Relaxed structures: RhPd4

One point defect at a time was put into RhPd4: Pd vacancy (next to 12 Pd); Pd vacancy (next to 9 Pd and 3 Rh); N interstitial. The perfect cell has 35 atoms. Its lattice was held, and the atoms relaxed.

RhPd4 (R-3m), relaxed in PBEsol:
{"group": "R-3m", "cell": {"a": 2.731, "c": 33.267}, "sites": [["Pd", "6c", 0, 0, 0.2005], ["Pd", "6c", 0, 0, 0.3987], ["Rh", "3a", 0, 0, 0]]}

A neutral Pd vacancy (next to 12 Pd) in RhPd4 (R-3m), 35-atom cell, relaxed in r2SCAN:
{"group": "R3", "cell": {"a": 7.285, "c": 33.495}, "sites": [["Pd", "3a", 0, 0, 0.3981], ["Pd", "3a", 0, 0, 0.6006], ["Pd", "3a", 0, 0, 0.8002], ["Pd", "9b", 0.0479, 0.8131, 0.267], ["Pd", "9b", 0.0483, 0.81, 0.0657], ["Pd", "9b", 0.0488, 0.8108, 0.4664], ["Pd", "9b", 0.0499, 0.8057, 0.8675], ["Pd", "9b", 0.1392, 0.4223, 0.2004], ["Pd", "9b", 0.1425, 0.4286, 0.3987], ["Pd", "9b", 0.1442, 0.4286, 0.6011], ["Pd", "9b", 0.1465, 0.4317, 0.8007], ["Rh", "3a", 0, 0, 0.0002], ["Rh", "9b", 0.0479, 0.8103, 0.6667], ["Rh", "9b", 0.1429, 0.4282, 0.9993]]}

A neutral Pd vacancy (next to 12 Pd) in RhPd4 (R-3m), 35-atom cell, relaxed in PBEsol:
{"group": "R3", "cell": {"a": 7.227, "c": 33.267}, "sites": [["Pd", "3a", 0, 0, 0.1998], ["Pd", "3a", 0, 0, 0.3995], ["Pd", "3a", 0, 0, 0.6016], ["Pd", "9b", 0.0473, 0.2381, 0.2679], ["Pd", "9b", 0.0479, 0.2351, 0.866], ["Pd", "9b", 0.0488, 0.2382, 0.0657], ["Pd", "9b", 0.0503, 0.244, 0.4663], ["Pd", "9b", 0.1394, 0.7167, 0.7993], ["Pd", "9b", 0.1433, 0.7149, 0.6009], ["Pd", "9b", 0.1437, 0.7152, 0.2002], ["Pd", "9b", 0.1461, 0.7145, 0.3998], ["Rh", "3a", 0, 0, 0.9999], ["Rh", "9b", 0.0482, 0.2383, 0.6673], ["Rh", "9b", 0.1433, 0.7144, 0]]}

A neutral Pd vacancy (next to 9 Pd and 3 Rh) in RhPd4 (R-3m), 35-atom cell, relaxed in r2SCAN:
{"group": "R3", "cell": {"a": 7.285, "c": 33.495}, "sites": [["Pd", "3a", 0, 0, 0.058], ["Pd", "3a", 0, 0, 0.4584], ["Pd", "3a", 0, 0, 0.6557], ["Pd", "9b", 0.0474, 0.8093, 0.7243], ["Pd", "9b", 0.0475, 0.8128, 0.3218], ["Pd", "9b", 0.0486, 0.8102, 0.1259], ["Pd", "9b", 0.0513, 0.8064, 0.9223], ["Pd", "9b", 0.1398, 0.4215, 0.2554], ["Pd", "9b", 0.1426, 0.4293, 0.4589], ["Pd", "9b", 0.1429, 0.4286, 0.0571], ["Pd", "9b", 0.1443, 0.4284, 0.6562], ["Rh", "3a", 0, 0, 0.8581], ["Rh", "9b", 0.0473, 0.8102, 0.5241], ["Rh", "9b", 0.1504, 0.4351, 0.8588]]}

A neutral Pd vacancy (next to 9 Pd and 3 Rh) in RhPd4 (R-3m), 35-atom cell, relaxed in PBEsol:
{"group": "R3", "cell": {"a": 7.227, "c": 33.267}, "sites": [["Pd", "3a", 0, 0, 0.085], ["Pd", "3a", 0, 0, 0.487], ["Pd", "3a", 0, 0, 0.6845], ["Pd", "9b", 0.0468, 0.2376, 0.3508], ["Pd", "9b", 0.0477, 0.2381, 0.7524], ["Pd", "9b", 0.0489, 0.2383, 0.1532], ["Pd", "9b", 0.0515, 0.2449, 0.5539], ["Pd", "9b", 0.1398, 0.7178, 0.887], ["Pd", "9b", 0.1427, 0.7139, 0.0853], ["Pd", "9b", 0.1434, 0.7152, 0.6839], ["Pd", "9b", 0.1459, 0.7142, 0.4875], ["Rh", "3a", 0, 0, 0.2848], ["Rh", "9b", 0.0483, 0.2326, 0.951], ["Rh", "9b", 0.143, 0.7139, 0.2854]]}

A neutral N interstitial in RhPd4 (R-3m), 35-atom cell, relaxed in r2SCAN:
{"group": "R3", "cell": {"a": 7.285, "c": 33.495}, "sites": [["N", "3a", 0, 0, 0.9722], ["Pd", "3a", 0, 0, 0.0793], ["Pd", "3a", 0, 0, 0.4787], ["Pd", "3a", 0, 0, 0.6773], ["Pd", "3a", 0, 0, 0.878], ["Pd", "9b", 0.0461, 0.8094, 0.745], ["Pd", "9b", 0.0467, 0.8084, 0.1457], ["Pd", "9b", 0.0493, 0.812, 0.3445], ["Pd", "9b", 0.05, 0.8119, 0.5452], ["Pd", "9b", 0.1383, 0.4221, 0.6787], ["Pd", "9b", 0.1414, 0.4283, 0.4785], ["Pd", "9b", 0.142, 0.4307, 0.8792], ["Pd", "9b", 0.144, 0.4288, 0.0786], ["Rh", "3a", 0, 0, 0.2792], ["Rh", "9b", 0.0503, 0.7993, 0.9432], ["Rh", "9b", 0.1516, 0.4316, 0.278]]}

A neutral N interstitial in RhPd4 (R-3m), 35-atom cell, relaxed in PBEsol:
{"group": "R3", "cell": {"a": 7.227, "c": 33.267}, "sites": [["N", "3a", 0, 0, 0.7292], ["Pd", "3a", 0, 0, 0.025], ["Pd", "3a", 0, 0, 0.2237], ["Pd", "3a", 0, 0, 0.6231], ["Pd", "3a", 0, 0, 0.8245], ["Pd", "9b", 0.0449, 0.2362, 0.4899], ["Pd", "9b", 0.0467, 0.2384, 0.8905], ["Pd", "9b", 0.0485, 0.2379, 0.2905], ["Pd", "9b", 0.0496, 0.2447, 0.6903], ["Pd", "9b", 0.1418, 0.7134, 0.2235], ["Pd", "9b", 0.1426, 0.7128, 0.6241], ["Pd", "9b", 0.145, 0.7165, 0.8239], ["Pd", "9b", 0.1454, 0.7159, 0.0245], ["Rh", "3a", 0, 0, 0.4233], ["Rh", "9b", 0.0529, 0.2355, 0.0911], ["Rh", "9b", 0.1333, 0.7169, 0.4259]]}
